Hf4MoC2N3 (P3m1)

This crystal was modelled from W4MoC2N3 (P3m1; itself made from WN by substitution) by replacing W by Hf.

We optimised the atoms and lattice with plane-wave PBE in Quantum ESPRESSO, keeping the symmetry. For comparison we relaxed it with the machine-learned potential PET-OMat-S.

Computing times, on virtual CPUs of a shared server
Method | k-points | One run
PBE (Quantum ESPRESSO) | 13×13×3 | 6.5 min on 8 CPUs
r2SCAN (VASP) | 13×13×3 | not given
PET-OMat-S | n/a | under 1 s on 1 CPU
One run is the wall time to compute the 10-atom cell from scratch, at fixed geometry with those k-points, plus any analysis of its bands, orbitals and charges, which differs between methods.

The density of states is a broadened average over interpolated bands, and can be 20% or more from the value at the Fermi level itself. The formation energy's elemental references include diamond-cubic C.

Property | Method and value
Formation energy (eV/atom) | PBE gives −0.794, PET-OMat-S gives −0.869
Volume per atom (Å³) | PBE gives 11.97, PET-OMat-S gives 11.86
Bulk modulus (GPa) | PET-OMat-S gives 248
Density of states at E_F (states/eV per atom) | PBE gives 0.62

It has no band gap in PBE, and the states at the Fermi level are mainly Hf d. Local-orbital LDA in the program SIESTA disagrees on the formation energy, giving −1.241 eV/atom.

At 0 K, PET-OMat-S finds no imaginary vibration in a supercell of 40 atoms.

The crystal is trigonal (P3m1). Its primitive cell in fractional coordinates:
a, b, c = 3.087, 3.087, 14.496 Å; α, β, γ = 90°, 90°, 120°
C 0.6667 0.3333 0.5879
C 0.6667 0.3333 0.8009
N 0.6667 0.3333 0.0041
N 0.6667 0.3333 0.2016
N 0.6667 0.3333 0.4048
Mo 0 0 0.4998
Hf 0 0 0.1006
Hf 0 0 0.3022
Hf 0 0 0.6994
Hf 0 0 0.8988